Relaxed structures: CrFeIr2

Superlattices of CrFeIr2 and CrFePt2 were built with (100) interfaces. Each has n planes of Ir and then n of Pt, and n was varied. Indices refer to the conventional cell of the ordered crystal (Pmm2). Each stands free: its atoms and lattice relaxed, so the two kinds of layer share one in-plane lattice. The two pure crystals are given unstrained, in the same structure.

CrFeIr2 (Pmm2), relaxed in r2SCAN (VASP):
{"group": "Pmm2", "cell": {"a": 2.657, "b": 4.134, "c": 4.551}, "sites": [["Cr", "1a", 0, 0, 0.0017], ["Fe", "1b", 0, 0.5, 0.318], ["Ir", "1c", 0.5, 0, 0.4696], ["Ir", "1d", 0.5, 0.5, 0.8308]]}

CrFeIr2 (Pmm2), relaxed in PBEsol (VASP):
{"group": "Pmm2", "cell": {"a": 2.645, "b": 4.122, "c": 4.527}, "sites": [["Cr", "1a", 0, 0, 0.0003], ["Fe", "1b", 0, 0.5, 0.3184], ["Ir", "1c", 0.5, 0, 0.4707], ["Ir", "1d", 0.5, 0.5, 0.8307]]}

CrFeIrPt (Pmm2), 1 + 1 superlattice, spin-polarized, not the ground state, relaxed in PBEsol (VASP) (doubtful):
{"group": "Pmm2", "cell": {"a": 4.187, "b": 5.334, "c": 4.589}, "sites": [["Cr", "2g", 0, 0.2617, 0.9966], ["Fe", "2h", 0.5, 0.2573, 0.3159], ["Ir", "1b", 0, 0.5, 0.4759], ["Ir", "1d", 0.5, 0.5, 0.832], ["Pt", "1a", 0, 0, 0.473], ["Pt", "1c", 0.5, 0, 0.8344]]}

CrFeIrPt (Pmm2), 2 + 2 superlattice, spin-polarized, not the ground state, relaxed in r2SCAN (VASP):
{"group": "Pmm2", "cell": {"a": 4.42, "b": 11.197, "c": 4.562}, "sites": [["Cr", "1a", 0, 0, 0.9465], ["Cr", "1b", 0, 0.5, 0.9507], ["Cr", "2g", 0, 0.2546, 0.9499], ["Fe", "1c", 0.5, 0, 0.3621], ["Fe", "1d", 0.5, 0.5, 0.3551], ["Fe", "2h", 0.5, 0.2553, 0.3584], ["Ir", "2g", 0, 0.3771, 0.4592], ["Ir", "2h", 0.5, 0.377, 0.8539], ["Pt", "2g", 0, 0.1265, 0.4499], ["Pt", "2h", 0.5, 0.1269, 0.8617]]}

CrFeIrPt (Pmm2), 2 + 2 superlattice, spin-polarized, not the ground state, relaxed in PBEsol (VASP) (doubtful):
{"group": "Pmm2", "cell": {"a": 4.19, "b": 10.679, "c": 4.587}, "sites": [["Cr", "1a", 0, 0, 0.9923], ["Cr", "1b", 0, 0.5, 0.9979], ["Cr", "2g", 0, 0.2589, 0.9962], ["Fe", "1c", 0.5, 0, 0.317], ["Fe", "1d", 0.5, 0.5, 0.3173], ["Fe", "2h", 0.5, 0.256, 0.3157], ["Ir", "2g", 0, 0.3769, 0.475], ["Ir", "2h", 0.5, 0.3769, 0.8316], ["Pt", "2g", 0, 0.1274, 0.4751], ["Pt", "2h", 0.5, 0.1269, 0.8344]]}
